Relaxed structures: Hf3SiO

Hydrostatic pressure was applied to Hf3SiO. The atoms and the lattice relaxed at each pressure.

Hf3SiO (Cmcm), at 1.5 GPa, relaxed in r2SCAN (VASP):
{"group": "Cmcm", "cell": {"a": 3.42, "b": 10.921, "c": 8.336}, "sites": [["Hf", "4c", 0, 0.0574, 0.75], ["Hf", "8f", 0, 0.3593, 0.5556], ["O", "4a", 0, 0, 0], ["Si", "4c", 0, 0.2577, 0.25]]}

Hf3SiO (Cmcm), at 1.5 GPa, relaxed in PBEsol (VASP):
{"group": "Cmcm", "cell": {"a": 3.408, "b": 10.794, "c": 8.326}, "sites": [["Hf", "4c", 0, 0.0563, 0.75], ["Hf", "8f", 0, 0.3607, 0.5547], ["O", "4a", 0, 0, 0], ["Si", "4c", 0, 0.2565, 0.25]]}

Hf3SiO (Cmcm), at 3 GPa, relaxed in r2SCAN (VASP):
{"group": "Cmcm", "cell": {"a": 3.412, "b": 10.882, "c": 8.32}, "sites": [["Hf", "4c", 0, 0.0574, 0.75], ["Hf", "8f", 0, 0.3594, 0.5555], ["O", "4a", 0, 0, 0], ["Si", "4c", 0, 0.2575, 0.25]]}

Hf3SiO (Cmcm), at 3 GPa, relaxed in PBEsol (VASP):
{"group": "Cmcm", "cell": {"a": 3.399, "b": 10.757, "c": 8.311}, "sites": [["Hf", "4c", 0, 0.0562, 0.75], ["Hf", "8f", 0, 0.3608, 0.5546], ["O", "4a", 0, 0, 0], ["Si", "4c", 0, 0.2563, 0.25]]}

Hf3SiO (Cmcm), at 4.5 GPa, relaxed in r2SCAN (VASP):
{"group": "Cmcm", "cell": {"a": 3.403, "b": 10.845, "c": 8.305}, "sites": [["Hf", "4c", 0, 0.0573, 0.75], ["Hf", "8f", 0, 0.3595, 0.5554], ["O", "4a", 0, 0, 0], ["Si", "4c", 0, 0.2573, 0.25]]}

Hf3SiO (Cmcm), at 4.5 GPa, relaxed in PBEsol (VASP):
{"group": "Cmcm", "cell": {"a": 3.39, "b": 10.721, "c": 8.295}, "sites": [["Hf", "4c", 0, 0.0562, 0.75], ["Hf", "8f", 0, 0.3609, 0.5546], ["O", "4a", 0, 0, 0], ["Si", "4c", 0, 0.2562, 0.25]]}

Hf3SiO (Cmcm), at 6 GPa, relaxed in r2SCAN (VASP):
{"group": "Cmcm", "cell": {"a": 3.394, "b": 10.809, "c": 8.29}, "sites": [["Hf", "4c", 0, 0.0573, 0.75], ["Hf", "8f", 0, 0.3596, 0.5553], ["O", "4a", 0, 0, 0], ["Si", "4c", 0, 0.2571, 0.25]]}

Hf3SiO (Cmcm), at 6 GPa, relaxed in PBEsol (VASP):
{"group": "Cmcm", "cell": {"a": 3.382, "b": 10.687, "c": 8.281}, "sites": [["Hf", "4c", 0, 0.0561, 0.75], ["Hf", "8f", 0, 0.361, 0.5545], ["O", "4a", 0, 0, 0], ["Si", "4c", 0, 0.256, 0.25]]}
